Relaxed structures: YSc2AlN4

In YSc2AlN4, every Y atom was replaced by La or Lu. Each began in the structure of YSc2AlN4, and the atoms and the lattice relaxed within its symmetry.

YSc2AlN4 (R3m), relaxed in r2SCAN:
{"group": "R3m", "cell": {"a": 3.189, "c": 31.052}, "sites": [["Al", "3a", 0, 0, 0.7525], ["N", "3a", 0, 0, 0.1222], ["N", "3a", 0, 0, 0.3835], ["N", "3a", 0, 0, 0.6225], ["N", "3a", 0, 0, 0.8723], ["Sc", "3a", 0, 0, 0.2471], ["Sc", "3a", 0, 0, 0.4969], ["Y", "3a", 0, 0, 0.003]]}

LaSc2AlN4 (R3m), relaxed in PBEsol:
{"group": "R3m", "cell": {"a": 3.218, "c": 31.838}, "sites": [["Al", "3a", 0, 0, 0.2447], ["La", "3a", 0, 0, 0.9971], ["N", "3a", 0, 0, 0.1292], ["N", "3a", 0, 0, 0.3827], ["N", "3a", 0, 0, 0.6115], ["N", "3a", 0, 0, 0.8757], ["Sc", "3a", 0, 0, 0.5031], ["Sc", "3a", 0, 0, 0.7561]]}

LuSc2AlN4 (R3m), relaxed in PBEsol:
{"group": "R3m", "cell": {"a": 3.145, "c": 30.581}, "sites": [["Al", "3a", 0, 0, 0.2484], ["Lu", "3a", 0, 0, 0.9971], ["N", "3a", 0, 0, 0.1272], ["N", "3a", 0, 0, 0.376], ["N", "3a", 0, 0, 0.6182], ["N", "3a", 0, 0, 0.8783], ["Sc", "3a", 0, 0, 0.503], ["Sc", "3a", 0, 0, 0.7518]]}

LaSc2AlN4 (R3m), held on the lattice of YSc2AlN4, relaxed in r2SCAN:
{"group": "R3m", "cell": {"a": 3.189, "c": 31.051}, "sites": [["Al", "3a", 0, 0, 0.2443], ["La", "3a", 0, 0, 0.9969], ["N", "3a", 0, 0, 0.1294], ["N", "3a", 0, 0, 0.3829], ["N", "3a", 0, 0, 0.6108], ["N", "3a", 0, 0, 0.8759], ["Sc", "3a", 0, 0, 0.5033], ["Sc", "3a", 0, 0, 0.7564]]}

LaSc2AlN4 (R3m), held on the lattice of YSc2AlN4, relaxed in PBEsol:
{"group": "R3m", "cell": {"a": 3.174, "c": 30.842}, "sites": [["Al", "3a", 0, 0, 0.7556], ["La", "3a", 0, 0, 0.0032], ["N", "3a", 0, 0, 0.1243], ["N", "3a", 0, 0, 0.3892], ["N", "3a", 0, 0, 0.6168], ["N", "3a", 0, 0, 0.8705], ["Sc", "3a", 0, 0, 0.2437], ["Sc", "3a", 0, 0, 0.4968]]}
